Relaxed structures from a DFT study of interstitial W in HfO2 (P21/c)

They can include metastable forms and reference structures, such as a clean host or a free molecule. Learned potentials proposed many of the starting structures, and made any amorphous part.

A periodic cell (Hf24O48W, charge +4), relaxed in r2SCAN:
73
Lattice="5.9776 -5.1817 -5.2301 5.9776 5.1817 -5.2301 3.3847 0 10.4407" pbc="T T T"
O 8.484 0.952 -7.017
Hf 10.142 -0.171 -6.707
Hf 7.275 -2.718 -6.331
Hf 7.283 2.401 -6.287
O 8.991 -1.668 -5.964
O 10.883 1.327 -5.322
O 6.254 -1.242 -5.148
O 11.356 -1.191 -5.085
O 6.24 3.964 -5.064
O 8.045 -3.522 -4.433
O 8.112 1.692 -4.446
Hf 9.85 -2.203 -4.11
Hf 9.843 2.636 -4.076
Hf 6.955 0.219 -3.751
Hf 12.098 0.217 -3.675
Hf 6.632 -4.977 -3.57
O 8.631 -0.851 -3.382
O 5.408 1.35 -2.785
O 5.229 -3.834 -2.68
O 10.478 1.229 -2.697
O 5.928 -1.423 -2.581
O 10.921 -1.468 -2.457
O 5.766 3.866 -2.447
O 7.61 -4.32 -1.826
Hf 4.46 -0.22 -1.849
O 7.643 0.876 -1.809
O 12.792 0.865 -1.798
Hf 9.35 -0.213 -1.476
Hf 14.501 -0.198 -1.515
O 2.586 0.802 -1.522
Hf 6.513 -2.831 -1.082
Hf 6.522 2.401 -1.094
O 8.159 -1.696 -0.756
O 8.184 3.482 -0.817
O 3.014 -1.549 -0.675
O 4.822 1.372 -0.207
O 9.989 1.27 -0.1
O 10.497 -1.239 0.146
O 5.21 -1.071 0.131
W 3.3 0.204 0.324
O 7.221 -3.448 0.817
O 7.175 1.746 0.79
O 12.306 1.732 0.795
Hf 8.946 -2.364 1.098
Hf 8.937 2.796 1.098
Hf 11.132 0.253 1.543
Hf 6.143 0.214 1.564
O 2.539 -0.951 1.769
O 7.763 -0.874 1.835
O 12.854 -0.835 1.845
O 7.789 4.302 1.841
O 4.202 1.055 2.094
O 9.665 -3.839 2.508
O 9.534 1.358 2.514
O 4.886 -1.407 2.741
O 10.043 -1.296 2.729
O 10.105 3.872 2.738
O 6.645 0.879 3.439
Hf 3.392 -0.23 3.727
Hf 8.48 -0.186 3.723
Hf 5.607 -2.831 4.146
Hf 5.668 2.458 4.284
O 7.314 -1.718 4.393
O 7.353 3.479 4.479
O 4.047 1.267 5.047
O 9.134 -3.893 5.138
O 9.138 1.288 5.101
O 4.503 -1.242 5.35
Hf 8.043 -2.401 6.239
O 6.32 1.752 6.168
Hf 8.048 2.832 6.351
Hf 5.129 0.164 6.722
O 6.879 -0.867 6.955

A periodic cell (Hf24O48W, charge +4, atomic moments summing to 1.9 μB), relaxed in r2SCAN:
73
Lattice="5.9776 -5.1817 -5.2301 5.9776 5.1817 -5.2301 3.3847 0 10.4407" pbc="T T T"
O 8.482 0.961 -7.031
Hf 10.144 -0.171 -6.732
Hf 7.28 -2.722 -6.328
Hf 7.271 2.403 -6.302
O 8.971 -1.64 -5.969
O 10.873 1.334 -5.339
O 6.24 -1.251 -5.138
O 11.353 -1.177 -5.106
O 6.197 3.934 -5.08
O 8.05 -3.455 -4.365
O 8.094 1.717 -4.447
Hf 9.838 -2.198 -4.129
Hf 9.84 2.616 -4.088
Hf 6.957 0.221 -3.767
Hf 12.086 0.209 -3.681
Hf 6.66 -5.001 -3.622
O 8.633 -0.828 -3.393
O 5.387 1.327 -2.808
O 5.241 -3.843 -2.704
O 10.467 1.226 -2.704
O 5.901 -1.412 -2.568
O 10.91 -1.466 -2.466
O 5.75 3.851 -2.47
Hf 4.447 -0.212 -1.874
O 7.604 -4.35 -1.822
O 7.618 0.869 -1.812
O 12.784 0.868 -1.809
Hf 9.334 -0.216 -1.483
Hf 14.483 -0.206 -1.521
O 2.587 0.822 -1.529
Hf 6.523 -2.866 -1.105
Hf 6.497 2.405 -1.103
O 8.144 -1.703 -0.769
O 8.173 3.47 -0.812
O 2.974 -1.529 -0.682
O 4.783 1.405 -0.266
O 9.978 1.266 -0.107
O 10.476 -1.246 0.142
O 5.14 -1.05 0.157
W 3.264 0.201 0.374
O 7.205 -3.453 0.805
O 7.149 1.748 0.789
O 12.303 1.716 0.785
Hf 8.933 -2.37 1.097
Hf 8.919 2.788 1.092
Hf 11.118 0.247 1.538
Hf 6.135 0.215 1.563
O 2.519 -0.949 1.809
O 7.745 -0.882 1.829
O 12.829 -0.85 1.838
O 7.773 4.297 1.835
O 4.196 1.061 2.103
O 9.65 -3.843 2.502
O 9.52 1.349 2.505
O 4.874 -1.414 2.737
O 10.028 -1.305 2.731
O 10.081 3.865 2.729
O 6.635 0.874 3.435
Hf 3.385 -0.246 3.74
Hf 8.469 -0.195 3.722
Hf 5.598 -2.836 4.142
Hf 5.644 2.45 4.272
O 7.3 -1.72 4.399
O 7.317 3.48 4.47
O 9.142 -3.906 5.12
O 4.027 1.26 5.054
O 9.131 1.276 5.09
O 4.494 -1.249 5.351
Hf 8.042 -2.423 6.234
O 6.308 1.73 6.153
Hf 8.027 2.828 6.337
Hf 5.105 0.166 6.724
O 6.862 -0.885 6.975

A periodic cell (Hf24O48W, charge +2), relaxed in r2SCAN:
73
Lattice="5.9776 -5.1817 -5.2301 5.9776 5.1817 -5.2301 3.3847 0 10.4407" pbc="T T T"
O 8.559 0.956 -7.141
Hf 10.26 -0.189 -6.919
Hf 7.328 2.354 -6.357
Hf 7.294 -2.796 -6.309
O 8.923 -1.479 -5.822
O 10.874 1.329 -5.41
O 6.171 -1.282 -5.097
O 11.277 -1.184 -5.142
O 6.238 3.888 -5.117
O 8.084 -3.617 -4.537
O 8.217 1.479 -4.446
W 9.663 -0.014 -4.298
Hf 9.754 -2.613 -4.149
Hf 6.731 0.155 -3.66
Hf 12.212 0.259 -3.681
O 8.305 -1.157 -3.235
O 5.344 -3.862 -2.789
O 10.43 1.363 -2.832
O 10.719 -1.204 -2.691
O 5.264 1.32 -2.736
O 5.722 -1.335 -2.471
O 5.819 3.812 -2.542
O 7.665 -4.254 -1.862
O 7.612 0.922 -1.86
O 2.562 0.992 -1.876
O 12.783 0.887 -1.82
Hf 4.181 -0.208 -1.525
Hf 9.262 -0.232 -1.471
Hf 6.488 -2.788 -1.11
Hf 6.46 2.384 -1.091
O 8.132 3.506 -0.767
O 2.994 -1.661 -0.731
O 8.116 -1.651 -0.698
O 4.894 1.263 -0.126
O 9.985 1.252 -0.143
O 10.499 -1.274 0.062
O 5.372 -1.219 0.123
O 7.265 -3.444 0.75
O 12.31 1.673 0.741
O 7.21 1.709 0.774
Hf 8.958 -2.372 1.099
Hf 3.853 -2.242 1.092
Hf 8.944 2.777 1.074
Hf 0.901 0.181 1.508
Hf 6.089 0.21 1.541
Hf 11.124 0.206 1.492
O 12.792 -0.972 1.803
O 7.754 -0.895 1.843
O 7.796 4.249 1.849
O 2.592 -0.92 1.867
O 9.568 -3.862 2.497
O 4.511 1.306 2.548
O 9.577 1.314 2.482
O 4.941 -1.319 2.736
O 10.071 -1.329 2.722
O 10.091 3.83 2.732
O 6.821 0.901 3.396
Hf 3.362 -0.221 3.729
Hf 8.484 -0.228 3.701
Hf 8.528 4.945 3.718
Hf 5.599 -2.807 4.127
Hf 5.605 2.353 4.147
O 7.269 -1.704 4.426
O 7.28 3.486 4.412
O 9.137 -3.928 5.08
O 4.018 1.26 5.117
O 9.184 1.257 5.107
O 4.502 -1.271 5.336
O 6.356 1.657 5.939
Hf 8 -2.393 6.296
Hf 8.042 2.78 6.272
Hf 5.147 0.213 6.738
O 6.826 -0.91 7.057

A periodic cell (Hf24O48W), relaxed in r2SCAN:
73
Lattice="5.9776 -5.1817 -5.2301 5.9776 5.1817 -5.2301 3.3847 0 10.4407" pbc="T T T"
O 8.527 0.983 -7.171
Hf 10.246 -0.154 -6.929
Hf 7.313 -2.792 -6.3
Hf 7.323 2.37 -6.336
O 8.911 -1.504 -5.896
O 10.849 1.388 -5.474
O 6.173 -1.291 -5.102
O 11.23 -1.182 -5.126
O 6.258 3.917 -5.12
O 8.114 -3.566 -4.515
W 9.505 0.101 -4.48
O 8.074 1.73 -4.357
Hf 9.81 -2.499 -4.092
Hf 6.831 0.14 -3.658
Hf 12.052 0.175 -3.641
O 8.344 -1.228 -3.249
O 5.364 -3.849 -2.816
O 10.386 1.383 -2.841
O 5.289 1.325 -2.719
O 5.726 -1.345 -2.471
O 5.834 3.819 -2.538
O 11.018 -1.439 -2.417
O 7.65 -4.281 -1.838
O 7.623 0.839 -1.808
O 12.733 0.847 -1.787
O 2.545 0.955 -1.848
Hf 9.37 -0.292 -1.603
Hf 4.214 -0.194 -1.529
Hf 14.481 -0.238 -1.524
Hf 6.489 -2.79 -1.099
Hf 6.471 2.347 -1.119
O 3.014 -1.652 -0.766
O 8.148 3.471 -0.802
O 8.16 -1.707 -0.736
O 9.994 1.234 -0.169
O 4.888 1.287 -0.122
O 10.485 -1.291 0.117
O 5.386 -1.185 0.112
O 12.3 1.697 0.749
O 7.187 -3.476 0.799
O 7.188 1.733 0.788
Hf 8.911 -2.384 1.092
Hf 3.841 -2.237 1.078
Hf 8.927 2.785 1.068
Hf 0.928 0.211 1.491
Hf 6.068 0.22 1.537
Hf 11.102 0.207 1.47
O 2.629 -0.852 1.845
O 7.741 -0.889 1.826
O 12.811 -0.932 1.759
O 7.776 4.262 1.827
O 9.558 -3.861 2.495
O 4.482 1.27 2.542
O 9.549 1.319 2.466
O 4.953 -1.322 2.736
O 10.058 -1.329 2.725
O 10.078 3.834 2.727
O 6.808 0.869 3.408
Hf 3.367 -0.216 3.722
Hf 8.494 -0.23 3.702
Hf 5.588 -2.809 4.127
Hf 5.617 2.331 4.171
O 7.277 -1.718 4.409
O 7.345 3.432 4.422
O 9.141 -3.927 5.071
O 4.017 1.238 5.134
O 9.169 1.243 5.088
O 4.502 -1.275 5.336
O 6.37 1.669 6.024
Hf 8.009 -2.38 6.294
Hf 8.074 2.779 6.287
Hf 5.146 0.218 6.752
O 6.836 -0.896 7.043

A periodic cell (Hf24O48W, charge +6), relaxed in r2SCAN:
73
Lattice="5.9776 -5.1817 -5.2301 5.9776 5.1817 -5.2301 3.3847 0 10.4407" pbc="T T T"
Hf 10.501 -0.22 -7.264
O 8.526 0.748 -6.715
O 8.988 -1.476 -5.928
O 10.671 1.315 -5.567
O 6.229 -1.239 -5.096
O 6.248 3.912 -5.141
O 11.048 -1.01 -5.024
W 9.224 0.168 -4.952
O 8.11 -3.421 -4.469
O 8.076 1.567 -4.418
Hf 9.886 -2.622 -4.075
Hf 6.564 0.159 -3.588
Hf 12.143 0.183 -3.636
O 8.536 -0.881 -3.532
O 10.193 1.019 -3.194
O 5.424 -3.858 -2.85
O 5.209 1.321 -2.688
O 5.917 3.731 -2.581
O 10.832 -1.452 -2.49
O 5.744 -1.355 -2.473
O 7.628 -4.338 -1.851
O 7.619 0.811 -1.879
O 2.487 0.937 -1.789
O 12.608 0.851 -1.781
Hf 9.387 -0.255 -1.507
Hf 4.131 -0.202 -1.493
Hf 14.443 -0.213 -1.499
Hf 6.534 -2.793 -1.124
Hf 6.55 2.266 -1.111
O 8.179 -1.73 -0.868
O 8.129 3.467 -0.763
O 2.981 -1.697 -0.727
O 10.016 1.235 -0.197
O 4.905 1.314 -0.11
O 10.457 -1.277 0.101
O 5.369 -1.233 0.117
O 7.117 -3.461 0.755
O 7.225 1.677 0.777
O 12.293 1.71 0.944
Hf 8.92 -2.426 1.072
Hf 3.892 -2.223 1.112
Hf 8.93 2.79 1.09
Hf 1.046 0.224 1.418
Hf 11.051 0.144 1.45
Hf 6.128 0.168 1.547
O 12.829 -0.895 1.711
O 2.659 -0.887 1.828
O 7.781 -0.926 1.827
O 7.748 4.256 1.844
O 9.509 -3.847 2.496
O 4.497 1.18 2.521
O 9.658 1.321 2.495
O 10.096 -1.334 2.706
O 10.027 3.867 2.726
O 4.939 -1.5 2.764
O 6.82 0.849 3.404
Hf 3.364 -0.249 3.75
Hf 8.515 -0.219 3.689
Hf 10.624 -2.8 4.1
Hf 5.595 2.312 4.135
Hf 10.63 2.474 4.09
Hf 5.659 -2.735 4.284
O 7.298 3.435 4.393
O 7.337 -1.716 4.467
O 9.149 -3.914 5.074
O 3.991 1.236 5.114
O 9.14 1.268 5.13
O 4.498 -1.274 5.371
O 6.312 1.694 6.012
Hf 8.023 2.717 6.203
Hf 8.019 -2.36 6.315
Hf 5.129 0.223 6.759
O 6.857 -0.86 7.07

A periodic cell (Hf24O48W, charge +1, atomic moments summing to 0.9 μB), relaxed in r2SCAN:
73
Lattice="5.9776 -5.1817 -5.2301 5.9776 5.1817 -5.2301 3.3847 0 10.4407" pbc="T T T"
O 8.539 0.959 -7.123
Hf 10.277 -0.178 -6.94
Hf 7.306 -2.795 -6.307
Hf 7.319 2.373 -6.341
O 8.919 -1.512 -5.892
O 10.864 1.378 -5.472
O 6.179 -1.288 -5.094
O 11.23 -1.176 -5.107
O 6.247 3.908 -5.123
O 8.105 -3.573 -4.519
W 9.516 0.093 -4.505
O 8.086 1.693 -4.353
Hf 9.789 -2.533 -4.115
Hf 6.805 0.144 -3.659
Hf 12.105 0.209 -3.669
O 8.386 -1.178 -3.241
O 10.371 1.307 -2.87
O 5.365 -3.856 -2.814
O 5.291 1.32 -2.728
O 10.894 -1.369 -2.462
O 5.737 -1.344 -2.475
O 5.846 3.806 -2.541
O 2.552 0.964 -1.858
O 7.655 -4.275 -1.844
O 7.625 0.846 -1.811
O 12.736 0.86 -1.806
Hf 9.333 -0.283 -1.485
Hf 4.207 -0.197 -1.529
Hf 14.487 -0.234 -1.522
Hf 6.487 -2.792 -1.109
Hf 6.478 2.345 -1.114
O 3.011 -1.656 -0.76
O 8.145 3.48 -0.792
O 8.147 -1.695 -0.718
O 9.993 1.243 -0.156
O 4.892 1.284 -0.127
O 10.48 -1.278 0.127
O 5.383 -1.194 0.112
O 7.208 -3.467 0.786
O 7.198 1.724 0.786
O 12.302 1.694 0.762
Hf 8.927 -2.388 1.109
Hf 3.84 -2.241 1.078
Hf 8.932 2.789 1.073
Hf 0.927 0.199 1.49
Hf 6.076 0.214 1.535
Hf 11.116 0.208 1.5
O 2.629 -0.861 1.844
O 7.746 -0.891 1.832
O 12.814 -0.94 1.767
O 7.772 4.267 1.828
O 9.561 -3.864 2.492
O 4.489 1.275 2.531
O 9.562 1.321 2.476
O 4.947 -1.352 2.732
O 10.058 -1.329 2.733
O 10.075 3.837 2.725
O 6.801 0.879 3.405
Hf 3.368 -0.217 3.721
Hf 8.486 -0.224 3.705
Hf 5.599 -2.806 4.136
Hf 5.605 2.357 4.143
O 7.278 -1.717 4.417
O 7.319 3.452 4.41
O 9.139 -3.928 5.07
O 9.167 1.246 5.091
O 4.017 1.253 5.12
O 4.503 -1.271 5.336
O 6.359 1.676 5.991
Hf 8.013 -2.383 6.297
Hf 8.062 2.77 6.275
Hf 5.154 0.221 6.74
O 6.841 -0.895 7.044

A periodic cell (Hf24O48W, charge +3, atomic moments summing to 0.9 μB), relaxed in r2SCAN:
73
Lattice="5.9776 -5.1817 -5.2301 5.9776 5.1817 -5.2301 3.3847 0 10.4407" pbc="T T T"
O 8.497 0.955 -7.034
Hf 10.173 -0.163 -6.731
Hf 7.299 -2.73 -6.319
Hf 7.288 2.397 -6.292
O 8.998 -1.645 -5.984
O 10.886 1.331 -5.335
O 6.252 -1.243 -5.14
O 11.365 -1.169 -5.1
O 6.214 3.934 -5.072
O 8.103 1.683 -4.457
O 8.033 -3.404 -4.36
Hf 9.828 -2.211 -4.134
Hf 9.827 2.655 -4.09
Hf 6.945 0.217 -3.746
Hf 12.086 0.22 -3.681
Hf 6.73 -4.988 -3.619
O 8.644 -0.817 -3.391
O 5.399 1.343 -2.786
O 5.266 -3.842 -2.702
O 10.479 1.243 -2.701
O 5.92 -1.411 -2.563
O 10.916 -1.465 -2.466
O 5.767 3.862 -2.459
O 7.623 -4.339 -1.806
Hf 4.437 -0.21 -1.804
O 7.64 0.881 -1.805
O 12.792 0.867 -1.8
Hf 9.347 -0.209 -1.487
Hf 14.5 -0.203 -1.514
O 2.599 0.829 -1.541
Hf 6.52 -2.846 -1.101
Hf 6.5 2.405 -1.095
O 8.161 -1.7 -0.766
O 8.183 3.477 -0.786
O 2.992 -1.569 -0.693
O 4.832 1.411 -0.221
O 9.996 1.27 -0.103
O 10.492 -1.241 0.143
O 5.19 -1.075 0.139
W 3.272 0.188 0.377
O 7.219 -3.448 0.814
O 7.178 1.746 0.8
O 12.319 1.724 0.792
Hf 8.944 -2.365 1.099
Hf 8.933 2.796 1.101
Hf 11.136 0.25 1.541
Hf 6.125 0.221 1.552
O 7.753 -0.873 1.827
O 12.846 -0.844 1.834
O 7.781 4.304 1.841
O 2.511 -1.016 1.85
O 4.192 1.06 2.119
O 9.661 -3.841 2.503
O 9.536 1.349 2.51
O 4.903 -1.402 2.743
O 10.039 -1.303 2.732
O 10.094 3.867 2.736
O 6.646 0.878 3.433
Hf 3.393 -0.248 3.741
Hf 8.477 -0.195 3.72
Hf 5.613 -2.83 4.146
Hf 5.657 2.451 4.271
O 7.317 -1.721 4.399
O 7.332 3.482 4.473
O 9.149 -3.903 5.116
O 4.044 1.263 5.057
O 9.13 1.277 5.096
O 4.512 -1.245 5.358
O 6.321 1.743 6.153
Hf 8.065 -2.409 6.253
Hf 8.051 2.833 6.35
Hf 5.139 0.167 6.737
O 6.886 -0.875 6.972

A periodic cell (Hf24O48W, charge +5, atomic moments summing to 1 μB), relaxed in r2SCAN:
73
Lattice="5.9776 -5.1817 -5.2301 5.9776 5.1817 -5.2301 3.3847 0 10.4407" pbc="T T T"
Hf 10.453 -0.243 -7.162
O 8.537 0.769 -6.749
Hf 7.26 -2.799 -6.321
O 8.978 -1.531 -5.923
O 10.734 1.352 -5.51
O 6.244 3.911 -5.153
O 6.226 -1.244 -5.089
O 11.113 -1.049 -5.072
W 9.254 0.187 -4.942
O 8.104 -3.474 -4.461
O 8.052 1.603 -4.444
Hf 9.859 -2.603 -4.09
Hf 12.13 0.185 -3.662
Hf 6.587 0.164 -3.594
O 8.531 -0.926 -3.519
O 10.179 1.025 -3.179
O 5.398 -3.872 -2.82
O 5.214 1.321 -2.696
O 5.908 3.733 -2.587
O 5.751 -1.354 -2.471
O 10.84 -1.445 -2.503
O 7.609 0.818 -1.867
O 7.625 -4.337 -1.837
O 2.492 0.934 -1.799
O 12.611 0.851 -1.797
Hf 9.375 -0.258 -1.516
Hf 4.14 -0.2 -1.498
Hf 14.447 -0.213 -1.511
Hf 6.521 -2.802 -1.117
Hf 6.532 2.29 -1.109
O 8.176 -1.728 -0.854
O 8.139 3.461 -0.772
O 2.988 -1.689 -0.739
O 10.013 1.236 -0.201
O 4.901 1.309 -0.114
O 10.463 -1.273 0.101
O 5.37 -1.217 0.119
O 7.141 -3.46 0.765
O 7.218 1.691 0.784
O 12.287 1.717 0.929
Hf 8.925 -2.42 1.076
Hf 3.88 -2.22 1.104
Hf 8.934 2.79 1.083
Hf 0.999 0.205 1.442
Hf 11.073 0.14 1.463
Hf 6.12 0.181 1.541
O 12.84 -0.894 1.717
O 2.647 -0.883 1.831
O 7.778 -0.918 1.825
O 7.75 4.267 1.83
O 9.517 -3.849 2.496
O 4.492 1.189 2.515
O 9.653 1.319 2.489
O 10.094 -1.335 2.713
O 10.029 3.864 2.716
O 4.936 -1.494 2.758
O 6.812 0.845 3.408
Hf 3.36 -0.244 3.742
Hf 8.513 -0.225 3.692
Hf 5.595 2.318 4.13
Hf 10.639 2.457 4.087
Hf 5.656 -2.744 4.272
O 7.298 3.438 4.384
O 7.337 -1.723 4.466
O 9.139 -3.917 5.08
O 3.996 1.24 5.111
O 9.131 1.264 5.123
O 4.503 -1.27 5.362
O 6.315 1.699 6.008
Hf 8.027 2.737 6.21
Hf 8.027 -2.374 6.326
Hf 5.135 0.225 6.756
O 6.861 -0.863 7.063

A periodic cell (Hf24O48W, charge +4), relaxed in r2SCAN:
73
Lattice="5.9776 -5.1817 -5.2301 5.9776 5.1817 -5.2301 3.3847 0 10.4407" pbc="T T T"
O 8.432 0.867 -6.939
Hf 10.097 -0.138 -6.727
Hf 7.282 -2.796 -6.333
O 9.026 -1.746 -6.042
O 10.87 1.283 -5.313
O 11.29 -1.243 -5.158
O 6.229 3.96 -5.168
O 6.175 -1.284 -5.144
O 7.965 -3.387 -4.377
O 7.891 1.804 -4.299
Hf 9.653 -2.315 -4.103
Hf 6.706 0.047 -3.711
Hf 12.052 0.184 -3.735
O 8.529 -0.771 -3.431
O 5.317 -3.915 -2.704
O 5.202 1.288 -2.681
O 10.035 1.561 -2.629
W 8.089 2.611 -2.617
O 6.179 3.644 -2.617
O 5.76 -1.387 -2.543
O 10.867 -1.235 -2.533
O 12.59 0.876 -1.869
O 7.655 -4.376 -1.804
O 2.439 0.833 -1.781
O 7.535 0.864 -1.735
Hf 4.147 -0.232 -1.567
Hf 14.423 -0.155 -1.562
Hf 9.349 -0.217 -1.485
Hf 6.528 -2.831 -1.134
O 8.217 -1.757 -0.86
Hf 6.093 2.303 -0.928
O 8.309 3.408 -0.938
O 3.066 -1.784 -0.787
O 9.954 1.261 -0.068
O 5.511 -1.164 0.013
O 4.691 1.202 -0.02
O 10.498 -1.226 0.113
O 7.154 -3.396 0.806
O 12.259 1.715 0.806
O 7.137 1.823 0.777
Hf 4.108 -2.266 0.923
Hf 8.9 -2.35 1.095
Hf 8.947 2.783 1.113
Hf 11.12 0.193 1.535
Hf 0.858 0.254 1.476
Hf 6.058 0.268 1.559
O 2.67 -0.827 1.725
O 7.743 4.355 1.702
O 7.768 -0.796 1.773
O 12.964 -0.84 1.848
O 9.517 -3.826 2.485
O 4.447 1.422 2.535
O 9.568 1.358 2.504
O 5.002 -1.25 2.676
O 10.053 -1.318 2.717
O 9.999 3.864 2.698
O 6.763 0.919 3.42
Hf 8.449 -0.212 3.688
Hf 3.501 -0.01 3.704
Hf 10.618 2.443 4.094
Hf 5.603 2.457 4.143
Hf 5.551 -2.75 4.171
O 7.271 -1.724 4.406
O 7.31 3.5 4.397
O 9.07 -3.917 5.09
O 4.032 1.321 5.135
O 9.124 1.252 5.114
O 4.47 -1.215 5.323
O 6.32 1.762 6.027
Hf 7.987 -2.42 6.288
Hf 8.039 2.788 6.261
Hf 5.143 0.25 6.746
O 6.829 -0.882 7.012

A periodic cell (Hf24O48W, charge +4, atomic moments summing to 1.9 μB), relaxed in r2SCAN:
73
Lattice="5.9776 -5.1817 -5.2301 5.9776 5.1817 -5.2301 3.3847 0 10.4407" pbc="T T T"
O 8.444 0.871 -6.967
Hf 10.092 -0.149 -6.737
Hf 7.282 -2.794 -6.337
O 9.023 -1.742 -6.03
O 10.897 1.275 -5.346
O 6.234 3.956 -5.16
O 6.184 -1.266 -5.147
O 11.264 -1.236 -5.123
O 7.967 -3.405 -4.386
O 8.041 1.771 -4.386
Hf 9.642 -2.323 -4.08
Hf 6.823 -4.922 -3.758
Hf 6.732 0.091 -3.726
Hf 12.066 0.188 -3.73
O 8.522 -0.788 -3.403
O 5.317 -3.911 -2.719
O 5.217 1.296 -2.673
O 5.774 -1.374 -2.56
O 10.013 1.593 -2.641
W 8.092 2.61 -2.62
O 6.179 3.622 -2.598
O 10.867 -1.234 -2.519
O 12.582 0.878 -1.868
O 7.662 -4.358 -1.834
O 2.446 0.848 -1.793
O 7.544 0.91 -1.747
Hf 4.168 -0.203 -1.589
Hf 14.423 -0.166 -1.553
Hf 9.361 -0.223 -1.48
Hf 6.541 -2.822 -1.157
O 8.216 -1.74 -0.851
O 8.144 3.446 -0.851
O 3.072 -1.753 -0.829
Hf 6.106 2.345 -0.844
O 9.95 1.262 -0.078
O 5.502 -1.172 -0.004
O 4.704 1.21 -0.002
O 10.497 -1.23 0.114
O 7.16 -3.401 0.793
Hf 4.1 -2.307 0.838
O 12.26 1.725 0.801
O 7.134 1.791 0.822
Hf 8.902 -2.351 1.1
Hf 8.935 2.785 1.107
Hf 11.123 0.203 1.526
Hf 6.037 0.241 1.582
O 2.664 -0.872 1.739
O 7.737 4.349 1.73
O 7.76 -0.811 1.786
O 12.967 -0.84 1.843
O 9.511 -3.827 2.491
O 9.569 1.354 2.505
O 4.432 1.411 2.553
O 4.989 -1.259 2.666
O 10.058 -1.318 2.713
O 9.999 3.865 2.697
O 6.758 0.903 3.436
Hf 8.458 -0.209 3.687
Hf 3.474 -0.054 3.719
Hf 10.633 2.436 4.097
Hf 5.551 -2.742 4.163
Hf 5.598 2.44 4.151
O 7.277 -1.725 4.4
O 7.309 3.493 4.402
O 9.071 -3.914 5.089
O 4.023 1.303 5.14
O 9.139 1.267 5.126
O 4.453 -1.23 5.308
O 6.314 1.762 6.034
Hf 7.993 -2.403 6.282
Hf 8.04 2.779 6.269
Hf 5.133 0.246 6.747
O 6.834 -0.866 6.997

A periodic cell (Hf24O48W, charge +2), relaxed in r2SCAN:
73
Lattice="5.9776 -5.1817 -5.2301 5.9776 5.1817 -5.2301 3.3847 0 10.4407" pbc="T T T"
O 8.447 0.845 -7.074
Hf 10.127 -0.253 -6.779
Hf 7.285 -2.847 -6.335
Hf 7.294 2.358 -6.341
O 9.007 -1.764 -6.044
O 10.83 1.13 -5.357
O 11.313 -1.353 -5.122
O 6.207 -1.289 -5.079
O 6.221 3.88 -5.128
O 8.055 -3.505 -4.455
O 8.034 1.679 -4.47
Hf 9.704 -2.356 -4.117
Hf 9.726 2.745 -4.14
Hf 6.858 0.223 -3.762
Hf 12.003 0.14 -3.717
O 8.604 -0.854 -3.444
O 5.3 -3.772 -2.763
O 10.456 1.306 -2.765
O 5.332 1.352 -2.746
O 10.947 -1.366 -2.521
O 5.742 3.89 -2.532
O 6.032 -1.154 -2.2
O 12.747 0.831 -1.856
O 7.737 1.009 -1.905
O 7.569 -4.42 -1.839
O 2.504 0.843 -1.819
Hf 9.428 -0.21 -1.57
Hf 4.157 -0.262 -1.54
Hf 6.41 -2.993 -1.091
Hf 6.409 2.479 -1.12
O 8.209 -1.854 -0.939
O 3.056 -1.777 -0.814
O 8.13 3.473 -0.774
W 6.913 -0.222 -0.465
O 10.035 1.241 -0.151
O 5.052 1.07 -0.121
O 10.462 -1.301 0.109
O 5.368 -1.449 0.213
O 7.277 1.556 0.692
O 12.3 1.669 0.739
O 7.223 -3.572 0.752
Hf 8.907 -2.454 1.068
Hf 8.926 2.759 1.059
O 7.612 -0.889 1.544
Hf 0.898 0.174 1.491
Hf 11.094 0.18 1.489
O 2.603 -0.914 1.799
O 12.792 -0.906 1.783
Hf 5.832 0.187 1.759
O 7.716 4.204 1.809
O 9.57 -3.892 2.471
O 9.524 1.289 2.47
O 4.322 1.376 2.561
O 9.945 -1.362 2.701
O 10.064 3.813 2.705
O 4.849 -1.358 2.786
O 6.75 0.871 3.443
Hf 3.31 -0.241 3.743
Hf 8.481 -0.2 3.688
Hf 8.468 4.908 3.668
Hf 5.579 -2.852 4.09
Hf 5.551 2.387 4.178
O 7.306 -1.757 4.306
O 7.279 3.443 4.424
O 9.12 -3.968 5.065
O 3.998 1.217 5.136
O 9.11 1.215 5.07
O 4.507 -1.297 5.349
O 6.317 1.685 6.032
Hf 7.99 -2.465 6.189
Hf 8.016 2.795 6.296
Hf 5.156 0.172 6.73
O 6.97 -0.912 7.011
